Trigonal Cu3In2AlO6 from first principles

The starting structure is that of CuInO2 (R-3m), with 1/3 of the In replaced by Al in one ordered arrangement.

How was it computed?
The geometry is from PBEsol (VASP, 520 eV cutoff) under symmetry constraints. Values from the machine-learned potential SevenNet-l3i5 follow a separate relaxation.

Computing times, on virtual CPUs of a shared server
Method | k-points | One run
PBEsol (VASP) | 10×10×2 | 4.1 min on 1 CPU
SevenNet-l3i5 | n/a | under 1 s on 1 CPU
One run is the wall time to compute the 12-atom cell from scratch, at fixed geometry with those k-points, plus any analysis of its bands, orbitals and charges, which differs between methods.

Where are the atoms?
The crystal is trigonal (P-3m1). Its primitive cell in extended XYZ format, in Å:
12
Lattice="1.575 0 2.7279 -3.1499 0 0 0 -17.3362 0" pbc="T T T"
O 0 -15.504 0
O 0 -1.832 0
O 0 -4.12 1.819
O 0 -7.79 1.819
O -1.575 -9.546 0.909
O -1.575 -13.216 0.909
Al 0 -8.668 0
Cu 0 0 0
Cu 0 -5.953 1.819
Cu -1.575 -11.384 0.909
In 0 -14.361 1.819
In -1.575 -2.975 0.909

Al has 6 O at 2.02 Å; In has 6 O at 2.15 Å.

What is known of its stability?
At 0 K, SevenNet-l3i5 finds it unstable, with imaginary vibration in a supercell of 48 atoms (down to 29i cm⁻¹).

What does the calculation predict?
Band gap (eV): PBEsol gives 0.51
Formation energy (eV/atom): PBEsol gives −1.424, SevenNet-l3i5 gives −1.373
Volume per atom (Å³): PBEsol gives 12.41, SevenNet-l3i5 gives 12.81
Bulk modulus (GPa): SevenNet-l3i5 gives 143
Harmonic-mean electron mass (m_e): PBEsol gives 0.553

In PBEsol the gap is indirect; the valence edge is mainly Cu d; the conduction edge is mainly Cu d, In s and O s.